Relaxed structures: MnCo2Sb

In MnCo2Sb, every Co atom was replaced by Cu, Ru or Rh. Each began in the structure of MnCo2Sb, and the atoms and the lattice relaxed within its symmetry.

MnCo2Sb (Fm-3m), spin-polarized, relaxed in optB86b-vdW (VASP):
{"group": "Fm-3m", "cell": {"a": 5.977}, "sites": [["Co", "8c", 0.25, 0.25, 0.25], ["Mn", "4a", 0, 0, 0], ["Sb", "4b", 0, 0, 0.5]]}

MnCo2Sb (Fm-3m), spin-polarized, relaxed in TM (VASP):
{"group": "Fm-3m", "cell": {"a": 5.937}, "sites": [["Co", "8c", 0.25, 0.25, 0.25], ["Mn", "4a", 0, 0, 0], ["Sb", "4b", 0, 0, 0.5]]}

MnCu2Sb (Fm-3m), spin-polarized, unstable to distortion according to a learned potential, relaxed in r2SCAN (our DFT code):
{"group": "Fm-3m", "cell": {"a": 6.279}, "sites": [["Cu", "8c", 0.25, 0.25, 0.25], ["Mn", "4a", 0, 0, 0], ["Sb", "4b", 0, 0, 0.5]]}

MnCu2Sb (Fm-3m), spin-polarized, unstable to distortion according to a learned potential, relaxed in TM (VASP):
{"group": "Fm-3m", "cell": {"a": 6.156}, "sites": [["Cu", "8c", 0.25, 0.25, 0.25], ["Mn", "4a", 0, 0, 0], ["Sb", "4b", 0, 0, 0.5]]}

MnCu2Sb (Fm-3m), spin-polarized, unstable to distortion according to a learned potential, relaxed in HSE06 (our DFT code):
{"group": "Fm-3m", "cell": {"a": 6.381}, "sites": [["Cu", "8c", 0.25, 0.25, 0.25], ["Mn", "4a", 0, 0, 0], ["Sb", "4b", 0, 0, 0.5]]}

MnRu2Sb (Fm-3m), spin-polarized, relaxed in TM (VASP):
{"group": "Fm-3m", "cell": {"a": 6.17}, "sites": [["Mn", "4a", 0, 0, 0], ["Ru", "8c", 0.25, 0.25, 0.25], ["Sb", "4b", 0, 0, 0.5]]}

MnRh2Sb (Fm-3m), spin-polarized, unstable to distortion according to a learned potential, relaxed in PBEsol (our DFT code):
{"group": "Fm-3m", "cell": {"a": 6.223}, "sites": [["Mn", "4a", 0, 0, 0], ["Rh", "8c", 0.25, 0.25, 0.25], ["Sb", "4b", 0, 0, 0.5]]}

MnRh2Sb (Fm-3m), spin-polarized, unstable to distortion according to a learned potential, relaxed in optB86b-vdW (VASP):
{"group": "Fm-3m", "cell": {"a": 6.265}, "sites": [["Mn", "4a", 0, 0, 0], ["Rh", "8c", 0.25, 0.25, 0.25], ["Sb", "4b", 0, 0, 0.5]]}

MnRh2Sb (Fm-3m), spin-polarized, unstable to distortion according to a learned potential, relaxed in TM (VASP):
{"group": "Fm-3m", "cell": {"a": 6.235}, "sites": [["Mn", "4a", 0, 0, 0], ["Rh", "8c", 0.25, 0.25, 0.25], ["Sb", "4b", 0, 0, 0.5]]}

MnRh2Sb (Fm-3m), spin-polarized, unstable to distortion according to a learned potential, relaxed in HSE06 (our DFT code):
{"group": "Fm-3m", "cell": {"a": 6.289}, "sites": [["Mn", "4a", 0, 0, 0], ["Rh", "8c", 0.25, 0.25, 0.25], ["Sb", "4b", 0, 0, 0.5]]}

MnRh2Sb (Fm-3m), held on the lattice of MnCo2Sb, spin-polarized, relaxed in r2SCAN (our DFT code):
{"group": "Fm-3m", "cell": {"a": 5.973}, "sites": [["Mn", "4a", 0, 0, 0], ["Rh", "8c", 0.25, 0.25, 0.25], ["Sb", "4b", 0, 0, 0.5]]}

MnRh2Sb (Fm-3m), held on the lattice of MnCo2Sb, spin-polarized, relaxed in PBEsol (our DFT code):
{"group": "Fm-3m", "cell": {"a": 5.93}, "sites": [["Mn", "4a", 0, 0, 0], ["Rh", "8c", 0.25, 0.25, 0.25], ["Sb", "4b", 0, 0, 0.5]]}

MnRh2Sb (Fm-3m), held on the lattice of MnCo2Sb, spin-polarized, relaxed in TM (VASP):
{"group": "Fm-3m", "cell": {"a": 5.937}, "sites": [["Mn", "4a", 0, 0, 0], ["Rh", "8c", 0.25, 0.25, 0.25], ["Sb", "4b", 0, 0, 0.5]]}

MnRh2Sb (Fm-3m), held on the lattice of MnCo2Sb, spin-polarized, relaxed in HSE06 (our DFT code):
{"group": "Fm-3m", "cell": {"a": 5.989}, "sites": [["Mn", "4a", 0, 0, 0], ["Rh", "8c", 0.25, 0.25, 0.25], ["Sb", "4b", 0, 0, 0.5]]}
